Relaxed structures: LiAgTa2O6

In LiAgTa2O6, every Ag atom was replaced by Na, Cu or Au. Each began in the structure of LiAgTa2O6, and the atoms and the lattice relaxed within its symmetry.

LiCuTa2O6 (R3), relaxed in PBEsol (Quantum ESPRESSO):
{"group": "R3", "cell": {"a": 5.155, "c": 13.948}, "sites": [["Cu", "3a", 0, 0, 0.2555], ["Li", "3a", 0, 0, 0.7133], ["O", "9b", 0.0029, 0.6295, 0.7575], ["O", "9b", 0.0103, 0.3893, 0.2603], ["Ta", "3a", 0, 0, 0.0035], ["Ta", "3a", 0, 0, 0.4978]]}

LiAuTa2O6 (R3), held on the lattice of LiAgTa2O6, relaxed in PBEsol (Quantum ESPRESSO):
{"group": "R3", "cell": {"a": 5.344, "c": 13.846}, "sites": [["Au", "3a", 0, 0, 0.7403], ["Li", "3a", 0, 0, 0.289], ["O", "9b", 0.0554, 0.7169, 0.5748], ["O", "9b", 0.0955, 0.3441, 0.073], ["Ta", "3a", 0, 0, 0.5063], ["Ta", "3a", 0, 0, 0.9975]]}
